Tetragonal Sr2Lu2O5 from first principles

Sr2Lu2O5 was modelled from Ba2Lu2O5 (P4/mmm) by replacing Ba by Sr.

Structure relaxed by HSE06 in our DFT code. Relaxed separately: r2SCAN (our DFT code), the hybrid HISS+SOC (our DFT code) and the machine-learned potential MACE-MPA-0.

Computing times, on virtual CPUs of a shared AMD EPYC server
Method | k-points | One run
HSE06 (our DFT code) | 7×7×3 | 58 s on 2 CPUs
r2SCAN (our DFT code) | 7×7×3 | 27 s on 1 CPU
mBJ (VASP) | 7×7×3 | not given
HISS+SOC (our DFT code) | 4×4×2 | 5.1 min on 2 CPUs
MACE-MPA-0 | n/a | under 1 s on 1 CPU
One run is the wall time to compute the 9-atom cell from scratch, at fixed geometry with those k-points, plus any analysis of its bands, orbitals and charges, which differs between methods. Semilocal runs correct the energies, forces and stresses of HISS+SOC (our DFT code) for a coarse k-mesh, and a single run's time leaves them out.

A machine-learned potential finds that this structure, once disturbed, distorts and gains at least 47 meV per atom. HISS is a doubly range-separated hybrid on PBE, with exact exchange only at middle range.

Band gap (eV): HSE06 gives 3.65, r2SCAN gives 2.75, HISS+SOC gives 4.52
Formation energy (eV/atom): HSE06 gives −3.103, r2SCAN gives −3.313, MACE-MPA-0 gives −3.259
Volume per atom (Å³): HSE06 gives 16.13, r2SCAN gives 15.99, HISS+SOC gives 15.95, MACE-MPA-0 gives 16.34
Harmonic-mean electron mass (m_e): HSE06 gives 0.374, r2SCAN gives 0.387, HISS+SOC gives 0.394
Harmonic-mean hole mass (m_e): HSE06 gives 1.31
Highest TO phonon at Γ (cm⁻¹): HISS+SOC gives 759, MACE-MPA-0 gives 707

In HSE06 the gap is indirect. mBJ in the program VASP disagrees on the harmonic-mean hole mass, giving 2.22 m_e.

At 0 K, HSE06 finds it unstable against strain.

The crystal is tetragonal (P4/mmm). Its primitive cell in POSCAR format:
Sr2Lu2O5
1.0
4.2453 0 0
0 4.2453 0
0 0 8.0529
O Sr Lu
5 2 2
Direct
0.5 0.5 0
0 0.5 0.2998
0 0.5 0.7002
0.5 0 0.2998
0.5 0 0.7002
0 0 0
0 0 0.5
0.5 0.5 0.2556
0.5 0.5 0.7444

Lu has 5 O at 2.06 to 2.15 Å.